Relaxed structures: TiTa2Mo3

One point defect at a time was put into TiTa2Mo3: Ti vacancy; Mo vacancy (next to 8 Ta); Ta vacancy. The perfect cell has 24 atoms. Its lattice was held, and the atoms relaxed.

TiTa2Mo3 (P4/mmm), relaxed in PBEsol (VASP):
{"group": "P4/mmm", "cell": {"a": 3.179, "c": 9.51}, "sites": [["Mo", "1d", 0.5, 0.5, 0.5], ["Mo", "2h", 0.5, 0.5, 0.1638], ["Ta", "2g", 0, 0, 0.3311], ["Ti", "1a", 0, 0, 0]]}

A neutral Ti vacancy in TiTa2Mo3 (P4/mmm), 24-atom cell, relaxed in r2SCAN (VASP):
{"group": "I4/mmm", "cell": {"a": 6.409, "c": 19.172}, "sites": [["Mo", "8f", 0.25, 0.25, 0.25], ["Mo", "16m", 0.2455, 0.2455, 0.0801], ["Ta", "4e", 0, 0, 0.166], ["Ta", "4e", 0, 0, 0.334], ["Ta", "8g", 0, 0.5, 0.1645], ["Ti", "2b", 0, 0, 0.5], ["Ti", "4c", 0, 0.5, 0]]}

A neutral Ti vacancy in TiTa2Mo3 (P4/mmm), 24-atom cell, relaxed in PBEsol (VASP):
{"group": "I4/mmm", "cell": {"a": 6.358, "c": 19.02}, "sites": [["Mo", "8f", 0.25, 0.25, 0.25], ["Mo", "16m", 0.2467, 0.2467, 0.08], ["Ta", "4e", 0, 0, 0.1654], ["Ta", "4e", 0, 0, 0.3342], ["Ta", "8g", 0, 0.5, 0.1646], ["Ti", "2b", 0, 0, 0.5], ["Ti", "4c", 0, 0.5, 0]]}

A neutral Mo vacancy (next to 8 Ta) in TiTa2Mo3 (P4/mmm), 24-atom cell, relaxed in r2SCAN (VASP):
{"group": "I4/mmm", "cell": {"a": 6.409, "c": 19.172}, "sites": [["Mo", "2a", 0, 0, 0], ["Mo", "4c", 0, 0.5, 0], ["Mo", "4e", 0, 0, 0.1674], ["Mo", "4e", 0, 0, 0.3322], ["Mo", "8g", 0, 0.5, 0.1662], ["Ta", "16m", 0.2494, 0.2494, 0.4161], ["Ti", "8f", 0.25, 0.25, 0.25]]}

A neutral Mo vacancy (next to 8 Ta) in TiTa2Mo3 (P4/mmm), 24-atom cell, relaxed in PBEsol (VASP):
{"group": "I4/mmm", "cell": {"a": 6.358, "c": 19.02}, "sites": [["Mo", "2a", 0, 0, 0], ["Mo", "4c", 0, 0.5, 0], ["Mo", "4e", 0, 0, 0.1677], ["Mo", "4e", 0, 0, 0.3319], ["Mo", "8g", 0, 0.5, 0.1667], ["Ta", "16m", 0.249, 0.249, 0.4162], ["Ti", "8f", 0.25, 0.25, 0.25]]}

A neutral Ta vacancy in TiTa2Mo3 (P4/mmm), 24-atom cell, relaxed in r2SCAN (VASP):
{"group": "I4mm", "cell": {"a": 6.409, "c": 19.172}, "sites": [["Mo", "8c", 0.245, 0.245, 0.0847], ["Mo", "8c", 0.248, 0.248, 0.2484], ["Mo", "8c", 0.2499, 0.2499, 0.9173], ["Ta", "2a", 0, 0, 0.3339], ["Ta", "2a", 0, 0, 0.6647], ["Ta", "2a", 0, 0, 0.835], ["Ta", "4b", 0, 0.5, 0.166], ["Ta", "4b", 0, 0.5, 0.3335], ["Ti", "2a", 0, 0, 0], ["Ti", "2a", 0, 0, 0.4981], ["Ti", "4b", 0, 0.5, 0.001]]}

A neutral Ta vacancy in TiTa2Mo3 (P4/mmm), 24-atom cell, relaxed in PBEsol (VASP):
{"group": "I4mm", "cell": {"a": 6.358, "c": 19.02}, "sites": [["Mo", "8c", 0.2462, 0.2462, 0.0839], ["Mo", "8c", 0.2485, 0.2485, 0.2485], ["Mo", "8c", 0.2499, 0.2499, 0.4178], ["Ta", "2a", 0, 0, 0.3335], ["Ta", "2a", 0, 0, 0.6648], ["Ta", "2a", 0, 0, 0.8346], ["Ta", "4b", 0, 0.5, 0.1659], ["Ta", "4b", 0, 0.5, 0.3337], ["Ti", "2a", 0, 0, 0.0009], ["Ti", "2a", 0, 0, 0.4987], ["Ti", "4b", 0, 0.5, 0.0009]]}
